Relaxed structures: WGeSi

Biaxial strain was applied to WGeSi in the (010) plane. Positive strain is tensile. Indices refer to the conventional cell of the ordered crystal (C2/m). On the tetragonal axes of the simpler crystal in which Si and Ge aren't told apart, (010) is of the type {100}. The atoms and the rest of the lattice relaxed, so that the only stress is the imposed one.

WGeSi (C2/m), relaxed in r2SCAN (VASP):
{"group": "C2/m", "cell": {"a": 12.658, "b": 3.27, "c": 8.632, "beta": 106.87}, "sites": [["Ge", "4i", 0.0393, 0, 0.3728], ["Ge", "4i", 0.2104, 0.5, 0.3694], ["Si", "4i", 0.0433, 0.5, 0.8821], ["Si", "4i", 0.2077, 0, 0.8763], ["W", "4i", 0.125, 0, 0.1193], ["W", "4i", 0.1251, 0.5, 0.6317]]}

WGeSi (C2/m), relaxed in PBEsol (GPAW):
{"group": "C2/m", "cell": {"a": 12.639, "b": 3.258, "c": 8.645, "beta": 107.19}, "sites": [["Ge", "4i", 0.0396, 0, 0.373], ["Ge", "4i", 0.2102, 0.5, 0.3699], ["Si", "4i", 0.0432, 0.5, 0.8813], ["Si", "4i", 0.2076, 0, 0.8766], ["W", "4i", 0.125, 0, 0.1195], ["W", "4i", 0.1251, 0.5, 0.6314]]}

WGeSi (C2/m), -2.4% biaxial strain in the (010) plane, relaxed in r2SCAN (VASP):
{"group": "C2/m", "cell": {"a": 12.354, "b": 3.314, "c": 8.425, "beta": 106.87}, "sites": [["Ge", "4i", 0.0392, 0, 0.3721], ["Ge", "4i", 0.2099, 0.5, 0.3702], ["Si", "4i", 0.0438, 0.5, 0.8816], ["Si", "4i", 0.2079, 0, 0.8766], ["W", "4i", 0.1249, 0, 0.1198], ["W", "4i", 0.1251, 0.5, 0.6309]]}

WGeSi (C2/m), -2.4% biaxial strain in the (010) plane, relaxed in PBEsol (GPAW):
{"group": "C2/m", "cell": {"a": 12.335, "b": 3.306, "c": 8.438, "beta": 107.18}, "sites": [["Ge", "4i", 0.0395, 0, 0.3722], ["Ge", "4i", 0.2097, 0.5, 0.3707], ["Si", "4i", 0.0436, 0.5, 0.881], ["Si", "4i", 0.2078, 0, 0.8768], ["W", "4i", 0.1249, 0, 0.12], ["W", "4i", 0.1251, 0.5, 0.6307]]}

WGeSi (C2/m), -1.2% biaxial strain in the (010) plane, relaxed in r2SCAN (VASP):
{"group": "C2/m", "cell": {"a": 12.506, "b": 3.291, "c": 8.529, "beta": 106.87}, "sites": [["Ge", "4i", 0.0392, 0, 0.3724], ["Ge", "4i", 0.2101, 0.5, 0.3699], ["Si", "4i", 0.0435, 0.5, 0.8818], ["Si", "4i", 0.2078, 0, 0.8765], ["W", "4i", 0.1249, 0, 0.1196], ["W", "4i", 0.1251, 0.5, 0.6313]]}

WGeSi (C2/m), -1.2% biaxial strain in the (010) plane, relaxed in PBEsol (GPAW):
{"group": "C2/m", "cell": {"a": 12.487, "b": 3.281, "c": 8.542, "beta": 107.18}, "sites": [["Ge", "4i", 0.0396, 0, 0.3725], ["Ge", "4i", 0.2099, 0.5, 0.3704], ["Si", "4i", 0.0434, 0.5, 0.8811], ["Si", "4i", 0.2077, 0, 0.8767], ["W", "4i", 0.1249, 0, 0.1198], ["W", "4i", 0.1251, 0.5, 0.631]]}

WGeSi (C2/m), +1.2% biaxial strain in the (010) plane, relaxed in r2SCAN (VASP):
{"group": "C2/m", "cell": {"a": 12.809, "b": 3.251, "c": 8.736, "beta": 106.87}, "sites": [["Ge", "4i", 0.0394, 0, 0.3734], ["Ge", "4i", 0.2107, 0.5, 0.3687], ["Si", "4i", 0.0431, 0.5, 0.8824], ["Si", "4i", 0.2076, 0, 0.8761], ["W", "4i", 0.125, 0, 0.1189], ["W", "4i", 0.1251, 0.5, 0.6322]]}

WGeSi (C2/m), +1.2% biaxial strain in the (010) plane, relaxed in PBEsol (GPAW):
{"group": "C2/m", "cell": {"a": 12.79, "b": 3.237, "c": 8.749, "beta": 107.18}, "sites": [["Ge", "4i", 0.0397, 0, 0.3735], ["Ge", "4i", 0.2104, 0.5, 0.3693], ["Si", "4i", 0.0429, 0.5, 0.8816], ["Si", "4i", 0.2076, 0, 0.8764], ["W", "4i", 0.125, 0, 0.1192], ["W", "4i", 0.1251, 0.5, 0.6319]]}

WGeSi (C2/m), +2.4% biaxial strain in the (010) plane, relaxed in r2SCAN (VASP):
{"group": "C2/m", "cell": {"a": 12.961, "b": 3.232, "c": 8.839, "beta": 106.87}, "sites": [["Ge", "4i", 0.0395, 0, 0.374], ["Ge", "4i", 0.211, 0.5, 0.3679], ["Si", "4i", 0.0428, 0.5, 0.8828], ["Si", "4i", 0.2075, 0, 0.876], ["W", "4i", 0.125, 0, 0.1185], ["W", "4i", 0.1251, 0.5, 0.6329]]}

WGeSi (C2/m), +2.4% biaxial strain in the (010) plane, relaxed in PBEsol (GPAW):
{"group": "C2/m", "cell": {"a": 12.942, "b": 3.215, "c": 8.853, "beta": 107.18}, "sites": [["Ge", "4i", 0.0398, 0, 0.3741], ["Ge", "4i", 0.2108, 0.5, 0.3687], ["Si", "4i", 0.0426, 0.5, 0.8818], ["Si", "4i", 0.2075, 0, 0.8763], ["W", "4i", 0.125, 0, 0.1187], ["W", "4i", 0.1251, 0.5, 0.6325]]}

WGeSi (C2/m), +2.4% biaxial strain in the (010) plane, other dimensions held, relaxed in r2SCAN (VASP):
{"group": "C2/m", "cell": {"a": 12.961, "b": 3.27, "c": 8.839, "beta": 106.87}, "sites": [["Ge", "4i", 0.0393, 0, 0.3739], ["Ge", "4i", 0.2111, 0.5, 0.3678], ["Si", "4i", 0.043, 0.5, 0.8832], ["Si", "4i", 0.2075, 0, 0.8758], ["W", "4i", 0.125, 0, 0.1185], ["W", "4i", 0.125, 0.5, 0.6329]]}

WGeSi (C2/m), +2.4% biaxial strain in the (010) plane, other dimensions held, relaxed in PBEsol (GPAW):
{"group": "C2/m", "cell": {"a": 12.942, "b": 3.258, "c": 8.853, "beta": 107.18}, "sites": [["Ge", "4i", 0.0396, 0, 0.3739], ["Ge", "4i", 0.2108, 0.5, 0.3685], ["Si", "4i", 0.0428, 0.5, 0.8822], ["Si", "4i", 0.2075, 0, 0.8761], ["W", "4i", 0.125, 0, 0.1187], ["W", "4i", 0.125, 0.5, 0.6326]]}
